Relaxed structures: Ba2UZnO6

Biaxial strain was applied to Ba2UZnO6 in the (001) plane. Positive strain is tensile. The atoms and the rest of the lattice relaxed, so that the only stress is the imposed one.

Ba2UZnO6 (Fm-3m), relaxed in r2SCAN:
{"group": "Fm-3m", "cell": {"a": 8.398}, "sites": [["Ba", "8c", 0.25, 0.25, 0.25], ["O", "24e", 0, 0, 0.2523], ["U", "4b", 0, 0, 0.5], ["Zn", "4a", 0, 0, 0]]}

Ba2UZnO6 (Fm-3m), relaxed in r2SCAN+rVV10:
{"group": "Fm-3m", "cell": {"a": 8.364}, "sites": [["Ba", "8c", 0.25, 0.25, 0.25], ["O", "24e", 0, 0, 0.2518], ["U", "4b", 0, 0, 0.5], ["Zn", "4a", 0, 0, 0]]}

Ba2UZnO6 (Fm-3m), +1.5% biaxial strain in the (001) plane, relaxed in r2SCAN:
{"group": "I4/mmm", "cell": {"a": 6.028, "c": 8.265}, "sites": [["Ba", "4d", 0, 0.5, 0.25], ["O", "4e", 0, 0, 0.2485], ["O", "8h", 0.2447, 0.2447, 0.5], ["U", "2b", 0, 0, 0.5], ["Zn", "2a", 0, 0, 0]]}

Ba2UZnO6 (Fm-3m), +1.5% biaxial strain in the (001) plane, relaxed in PBEsol:
{"group": "I4/mmm", "cell": {"a": 5.991, "c": 8.219}, "sites": [["Ba", "4d", 0, 0.5, 0.25], ["O", "4e", 0, 0, 0.2484], ["O", "8h", 0.2454, 0.2454, 0.5], ["U", "2b", 0, 0, 0.5], ["Zn", "2a", 0, 0, 0]]}

Ba2UZnO6 (Fm-3m), +1.5% biaxial strain in the (001) plane, relaxed in PBEsol+SOC:
{"group": "I4/mmm", "cell": {"a": 5.986, "c": 8.211}, "sites": [["Ba", "4d", 0, 0.5, 0.25], ["O", "4e", 0, 0, 0.2487], ["O", "8h", 0.245, 0.245, 0.5], ["U", "2b", 0, 0, 0.5], ["Zn", "2a", 0, 0, 0]]}

Ba2UZnO6 (Fm-3m), +1.5% biaxial strain in the (001) plane, relaxed in r2SCAN+rVV10:
{"group": "I4/mmm", "cell": {"a": 6.003, "c": 8.236}, "sites": [["Ba", "4d", 0, 0.5, 0.25], ["O", "4e", 0, 0, 0.2484], ["O", "8h", 0.2456, 0.2456, 0.5], ["U", "2b", 0, 0, 0.5], ["Zn", "2a", 0, 0, 0]]}

Ba2UZnO6 (Fm-3m), +3% biaxial strain in the (001) plane, relaxed in r2SCAN:
{"group": "I4/mmm", "cell": {"a": 6.117, "c": 8.154}, "sites": [["Ba", "4d", 0, 0.5, 0.25], ["O", "4e", 0, 0, 0.2447], ["O", "8h", 0.2414, 0.2414, 0.5], ["U", "2b", 0, 0, 0.5], ["Zn", "2a", 0, 0, 0]]}

Ba2UZnO6 (Fm-3m), +3% biaxial strain in the (001) plane, relaxed in PBEsol:
{"group": "I4/mmm", "cell": {"a": 6.079, "c": 8.111}, "sites": [["Ba", "4d", 0, 0.5, 0.25], ["O", "4e", 0, 0, 0.2449], ["O", "8h", 0.2422, 0.2422, 0.5], ["U", "2b", 0, 0, 0.5], ["Zn", "2a", 0, 0, 0]]}

Ba2UZnO6 (Fm-3m), +3% biaxial strain in the (001) plane, relaxed in PBEsol+SOC:
{"group": "I4/mmm", "cell": {"a": 6.074, "c": 8.103}, "sites": [["Ba", "4d", 0, 0.5, 0.25], ["O", "4e", 0, 0, 0.2453], ["O", "8h", 0.2419, 0.2419, 0.5], ["U", "2b", 0, 0, 0.5], ["Zn", "2a", 0, 0, 0]]}

Ba2UZnO6 (Fm-3m), +3% biaxial strain in the (001) plane, relaxed in r2SCAN+rVV10:
{"group": "I4/mmm", "cell": {"a": 6.092, "c": 8.129}, "sites": [["Ba", "4d", 0, 0.5, 0.25], ["O", "4e", 0, 0, 0.2451], ["O", "8h", 0.2425, 0.2425, 0.5], ["U", "2b", 0, 0, 0.5], ["Zn", "2a", 0, 0, 0]]}

Ba2UZnO6 (Fm-3m), +4.5% biaxial strain in the (001) plane, relaxed in r2SCAN:
{"group": "I4/mmm", "cell": {"a": 6.206, "c": 8.066}, "sites": [["Ba", "4d", 0, 0.5, 0.25], ["O", "4e", 0, 0, 0.2412], ["O", "8h", 0.2379, 0.2379, 0.5], ["U", "2b", 0, 0, 0.5], ["Zn", "2a", 0, 0, 0]]}

Ba2UZnO6 (Fm-3m), +4.5% biaxial strain in the (001) plane, relaxed in PBEsol:
{"group": "I4/mmm", "cell": {"a": 6.168, "c": 8.023}, "sites": [["Ba", "4d", 0, 0.5, 0.25], ["O", "4e", 0, 0, 0.2417], ["O", "8h", 0.2388, 0.2388, 0.5], ["U", "2b", 0, 0, 0.5], ["Zn", "2a", 0, 0, 0]]}

Ba2UZnO6 (Fm-3m), +4.5% biaxial strain in the (001) plane, relaxed in PBEsol+SOC:
{"group": "I4/mmm", "cell": {"a": 6.163, "c": 8.014}, "sites": [["Ba", "4d", 0, 0.5, 0.25], ["O", "4e", 0, 0, 0.2421], ["O", "8h", 0.2385, 0.2385, 0.5], ["U", "2b", 0, 0, 0.5], ["Zn", "2a", 0, 0, 0]]}

Ba2UZnO6 (Fm-3m), +4.5% biaxial strain in the (001) plane, relaxed in r2SCAN+rVV10:
{"group": "I4/mmm", "cell": {"a": 6.18, "c": 8.04}, "sites": [["Ba", "4d", 0, 0.5, 0.25], ["O", "4e", 0, 0, 0.2418], ["O", "8h", 0.2392, 0.2392, 0.5], ["U", "2b", 0, 0, 0.5], ["Zn", "2a", 0, 0, 0]]}

Ba2UZnO6 (Fm-3m), +4.5% biaxial strain in the (001) plane, other dimensions held, relaxed in r2SCAN:
{"group": "I4/mmm", "cell": {"a": 6.206, "c": 8.399}, "sites": [["Ba", "4d", 0, 0.5, 0.25], ["O", "4e", 0, 0, 0.2453], ["O", "8h", 0.2378, 0.2378, 0.5], ["U", "2b", 0, 0, 0.5], ["Zn", "2a", 0, 0, 0]]}

Ba2UZnO6 (Fm-3m), +4.5% biaxial strain in the (001) plane, other dimensions held, relaxed in PBEsol:
{"group": "I4/mmm", "cell": {"a": 6.168, "c": 8.347}, "sites": [["Ba", "4d", 0, 0.5, 0.25], ["O", "4e", 0, 0, 0.2462], ["O", "8h", 0.239, 0.239, 0.5], ["U", "2b", 0, 0, 0.5], ["Zn", "2a", 0, 0, 0]]}

Ba2UZnO6 (Fm-3m), +4.5% biaxial strain in the (001) plane, other dimensions held, relaxed in PBEsol+SOC:
{"group": "I4/mmm", "cell": {"a": 6.163, "c": 8.34}, "sites": [["Ba", "4d", 0, 0.5, 0.25], ["O", "4e", 0, 0, 0.2468], ["O", "8h", 0.2388, 0.2388, 0.5], ["U", "2b", 0, 0, 0.5], ["Zn", "2a", 0, 0, 0]]}

Ba2UZnO6 (Fm-3m), +4.5% biaxial strain in the (001) plane, other dimensions held, relaxed in r2SCAN+rVV10:
{"group": "I4/mmm", "cell": {"a": 6.18, "c": 8.364}, "sites": [["Ba", "4d", 0, 0.5, 0.25], ["O", "4e", 0, 0, 0.2459], ["O", "8h", 0.2391, 0.2391, 0.5], ["U", "2b", 0, 0, 0.5], ["Zn", "2a", 0, 0, 0]]}
